Relaxed structures: CaCoNi2Ga4

Films of CaCoNi2Ga4 with (11-20) faces were cut to different thicknesses. Each has the bulk's composition, and bare surfaces. Indices refer to the conventional cell of the ordered crystal (R-3m). The in-plane lattice was held at the bulk's, and all atoms relaxed.

CaCoNi2Ga4 (R-3m), relaxed in r2SCAN+rVV10:
{"group": "R-3m", "cell": {"a": 3.991, "c": 26.781}, "sites": [["Ca", "3a", 0, 0, 0], ["Co", "3b", 0, 0, 0.5], ["Ga", "6c", 0, 0, 0.1337], ["Ga", "6c", 0, 0, 0.4078], ["Ni", "6c", 0, 0, 0.2264]]}

The (11-20) surface of CaCoNi2Ga4 (R-3m), 4.0 Å film, relaxed in r2SCAN:
16
Lattice="9.278 0.0205 0 -1.7425 6.712 0 0 0 14.9969" pbc="T T F"
Ga 4.945 2.435 6.293
Ga 2.591 4.298 6.293
Ga 6.937 0.548 6.497
Ga 0.599 6.185 6.497
Ni 2.635 1.827 6.579
Ca -0.871 3.356 6.626
Ni 4.9 4.905 6.579
Co 4.639 0.01 6.705
Co 3.768 3.366 8.291
Ca 0 0 8.371
Ni 5.772 1.549 8.417
Ni 1.764 5.183 8.417
Ga 1.47 2.829 8.5
Ga 6.065 3.904 8.5
Ga 3.462 0.942 8.704
Ga 4.074 5.791 8.704

The (11-20) surface of CaCoNi2Ga4 (R-3m), 4.0 Å film, relaxed in PBEsol:
16
Lattice="9.1762 0.0001 0 -1.7381 6.695 0 0 0 14.9969" pbc="T T F"
Ga 4.88 2.419 6.281
Ga 2.558 4.276 6.281
Ga 6.879 0.53 6.465
Ga 0.56 6.165 6.465
Ni 2.572 1.814 6.603
Ca -0.869 3.348 6.63
Ni 4.866 4.881 6.603
Co 4.588 0 6.705
Co 3.719 3.348 8.292
Ca 0 0 8.367
Ni 5.735 1.534 8.394
Ni 1.703 5.162 8.394
Ga 1.429 2.817 8.532
Ga 6.01 3.878 8.532
Ga 3.427 0.929 8.716
Ga 4.011 5.767 8.716

The (11-20) surface of CaCoNi2Ga4 (R-3m), 6.0 Å film, relaxed in r2SCAN:
24
Lattice="9.278 0.0205 0 -1.7425 6.712 0 0 0 16.9938" pbc="T T F"
Ga 6.951 0.472 6.373
Ga 4.99 2.44 6.411
Ga 2.545 4.293 6.411
Ga 0.585 6.26 6.373
Co 4.639 0.01 6.574
Ni 2.646 1.89 6.609
Ca -0.871 3.356 6.556
Ni 4.889 4.842 6.609
Ca 0 0 8.497
Ga 3.641 0.929 8.497
Ni 6.144 1.536 8.497
Ga 1.38 2.751 8.497
Co 3.768 3.366 8.497
Ga 6.155 3.982 8.497
Ni 1.392 5.197 8.497
Ga 3.895 5.803 8.497
Co 4.639 0.01 10.42
Ni 2.646 1.89 10.385
Ca -0.871 3.356 10.437
Ni 4.889 4.842 10.385
Ga 6.951 0.472 10.621
Ga 4.99 2.44 10.583
Ga 2.545 4.293 10.583
Ga 0.585 6.26 10.621

The (11-20) surface of CaCoNi2Ga4 (R-3m), 6.0 Å film, relaxed in PBEsol:
24
Lattice="9.1762 0.0001 0 -1.7381 6.695 0 0 0 16.9938" pbc="T T F"
Ga 6.903 0.462 6.365
Ga 4.935 2.423 6.41
Ga 2.504 4.272 6.41
Ga 0.536 6.233 6.365
Co 4.588 0 6.573
Ni 2.594 1.874 6.612
Ca -0.869 3.348 6.562
Ni 4.845 4.821 6.612
Ca 0 0 8.497
Ga 3.587 0.913 8.497
Ni 6.098 1.523 8.497
Ga 1.339 2.733 8.497
Co 3.719 3.348 8.497
Ga 6.099 3.962 8.497
Ni 1.34 5.173 8.497
Ga 3.851 5.782 8.497
Co 4.588 0 10.421
Ni 2.594 1.874 10.382
Ca -0.869 3.348 10.431
Ni 4.845 4.821 10.382
Ga 6.903 0.462 10.629
Ga 4.935 2.423 10.584
Ga 2.504 4.272 10.584
Ga 0.536 6.233 10.629

The (11-20) surface of CaCoNi2Ga4 (R-3m), 8.0 Å film, relaxed in r2SCAN:
32
Lattice="9.278 0.0205 0 -1.7425 6.712 0 0 0 18.9906" pbc="T T F"
Ga 6.919 0.518 6.345
Ga 0.616 6.214 6.345
Ga 4.987 2.423 6.394
Ga 2.548 4.309 6.394
Ca -0.871 3.356 6.456
Ni 2.663 1.863 6.579
Ni 4.873 4.869 6.579
Co 4.639 0.01 6.656
Ca 0 0 8.428
Ga 1.359 2.769 8.402
Co 3.768 3.366 8.442
Ga 6.176 3.964 8.402
Ni 6.003 1.524 8.546
Ni 1.533 5.208 8.546
Ga 3.537 0.907 8.57
Ga 3.999 5.826 8.57
Ni 2.404 1.852 10.445
Ga 4.87 2.47 10.421
Ga 2.666 4.263 10.421
Ni 5.131 4.88 10.445
Co 4.639 0.01 10.548
Ga 7.048 0.608 10.588
Ca -0.871 3.356 10.563
Ga 0.488 6.125 10.588
Co 3.768 3.366 12.335
Ni 5.744 1.513 12.412
Ni 1.791 5.219 12.412
Ca 0 0 12.534
Ga 3.42 0.953 12.597
Ga 1.487 2.858 12.645
Ga 6.048 3.874 12.645
Ga 4.116 5.779 12.597

The (11-20) surface of CaCoNi2Ga4 (R-3m), 8.0 Å film, relaxed in PBEsol:
32
Lattice="9.1762 0.0001 0 -1.7381 6.695 0 0 0 18.9906" pbc="T T F"
Ga 6.872 0.5 6.337
Ga 0.566 6.195 6.337
Ga 4.928 2.41 6.39
Ga 2.51 4.285 6.39
Ca -0.869 3.348 6.469
Ni 2.609 1.848 6.588
Ni 4.829 4.847 6.588
Co 4.588 0 6.657
Ca 0 0 8.437
Ga 1.315 2.747 8.414
Co 3.719 3.348 8.448
Ga 6.123 3.948 8.414
Ni 5.958 1.512 8.534
Ni 1.48 5.183 8.534
Ga 3.488 0.895 8.573
Ga 3.95 5.8 8.573
Ga 4.819 2.452 10.418
Ga 2.619 4.243 10.418
Co 4.588 0 10.542
Ni 2.349 1.836 10.457
Ni 5.089 4.859 10.457
Ga 6.992 0.6 10.576
Ca -0.869 3.348 10.553
Ga 0.446 6.095 10.576
Co 3.719 3.348 12.334
Ni 5.698 1.5 12.402
Ni 1.74 5.195 12.402
Ca 0 0 12.522
Ga 3.379 0.938 12.6
Ga 4.059 5.757 12.6
Ga 1.435 2.848 12.654
Ga 6.003 3.848 12.654

The (11-20) surface of CaCoNi2Ga4 (R-3m), 10.0 Å film, relaxed in r2SCAN:
40
Lattice="9.278 0.0205 0 -1.7425 6.712 0 0 0 20.9875" pbc="T T F"
Ga 6.922 0.535 6.338
Ga 0.614 6.198 6.338
Ga 4.945 2.439 6.397
Ga 2.591 4.294 6.397
Ca -0.871 3.356 6.465
Co 4.639 0.01 6.645
Ni 2.642 1.855 6.576
Ni 4.893 4.878 6.576
Ca 0 0 8.353
Ga 1.375 2.763 8.41
Ga 6.161 3.97 8.41
Ga 3.518 0.915 8.549
Ni 5.975 1.538 8.527
Co 3.768 3.366 8.516
Ni 1.561 5.194 8.527
Ga 4.017 5.817 8.549
Co 4.639 0.01 10.494
Ga 7.077 0.597 10.494
Ni 2.478 1.871 10.494
Ga 4.936 2.47 10.494
Ca -0.871 3.356 10.494
Ga 2.599 4.262 10.494
Ni 5.057 4.862 10.494
Ga 0.458 6.135 10.494
Ga 3.518 0.915 12.438
Ga 4.017 5.817 12.438
Ni 5.975 1.538 12.46
Co 3.768 3.366 12.472
Ni 1.561 5.194 12.46
Ca 0 0 12.635
Ga 1.375 2.763 12.577
Ga 6.161 3.97 12.577
Co 4.639 0.01 14.342
Ni 2.642 1.855 14.412
Ni 4.893 4.878 14.412
Ca -0.871 3.356 14.523
Ga 6.922 0.535 14.649
Ga 4.945 2.439 14.591
Ga 2.591 4.294 14.591
Ga 0.614 6.198 14.649

The (11-20) surface of CaCoNi2Ga4 (R-3m), 10.0 Å film, relaxed in PBEsol:
40
Lattice="9.1762 0.0001 0 -1.7381 6.695 0 0 0 20.9875" pbc="T T F"
Ga 6.873 0.516 6.332
Ga 0.565 6.18 6.332
Ga 4.888 2.423 6.396
Ga 2.55 4.272 6.396
Ca -0.869 3.348 6.483
Ni 2.588 1.841 6.585
Ni 4.85 4.854 6.585
Co 4.588 0 6.65
Ca 0 0 8.365
Ga 1.33 2.743 8.423
Ga 6.108 3.952 8.423
Ni 5.935 1.525 8.523
Co 3.719 3.348 8.53
Ni 1.503 5.17 8.523
Ga 3.474 0.905 8.552
Ga 3.964 5.79 8.552
Co 4.588 0 10.494
Ga 7.029 0.589 10.494
Ni 2.425 1.853 10.494
Ga 4.887 2.45 10.494
Ca -0.869 3.348 10.494
Ga 2.551 4.246 10.494
Ni 5.014 4.843 10.494
Ga 0.409 6.106 10.494
Ga 3.474 0.905 12.435
Ga 3.964 5.79 12.435
Ni 5.935 1.525 12.465
Co 3.719 3.348 12.458
Ni 1.503 5.17 12.465
Ca 0 0 12.622
Ga 1.33 2.743 12.564
Ga 6.108 3.952 12.564
Co 4.588 0 14.337
Ni 2.588 1.841 14.402
Ni 4.85 4.854 14.402
Ca -0.869 3.348 14.505
Ga 4.888 2.423 14.591
Ga 2.55 4.272 14.591
Ga 6.873 0.516 14.656
Ga 0.565 6.18 14.656

The (11-20) surface of CaCoNi2Ga4 (R-3m), 10.0 Å film, relaxed in r2SCAN+rVV10:
40
Lattice="9.2199 0.0129 0 -1.737 6.691 0 0 0 20.9875" pbc="T T F"
Ga 6.884 0.531 6.339
Ga 0.599 6.173 6.339
Ga 4.915 2.429 6.401
Ga 2.568 4.275 6.401
Ca -0.869 3.346 6.455
Ni 2.616 1.844 6.585
Ni 4.867 4.86 6.585
Co 4.61 0.006 6.655
Ca 0 0 8.359
Ga 1.356 2.751 8.417
Ga 6.127 3.953 8.417
Ni 5.94 1.53 8.53
Co 3.741 3.352 8.521
Ni 1.543 5.174 8.53
Ga 3.491 0.909 8.554
Ga 3.992 5.795 8.554
Co 4.61 0.006 10.494
Ga 7.04 0.594 10.494
Ni 2.45 1.861 10.494
Ga 4.905 2.457 10.494
Ca -0.869 3.346 10.494
Ga 2.578 4.247 10.494
Ni 5.033 4.843 10.494
Ga 0.443 6.11 10.494
Ga 3.491 0.909 12.433
Ga 3.992 5.795 12.433
Ni 5.94 1.53 12.458
Co 3.741 3.352 12.466
Ni 1.543 5.174 12.458
Ca 0 0 12.629
Ga 1.356 2.751 12.57
Ga 6.127 3.953 12.57
Co 4.61 0.006 14.333
Ni 2.616 1.844 14.403
Ni 4.867 4.86 14.403
Ca -0.869 3.346 14.532
Ga 6.884 0.531 14.648
Ga 4.915 2.429 14.587
Ga 2.568 4.275 14.587
Ga 0.599 6.173 14.648
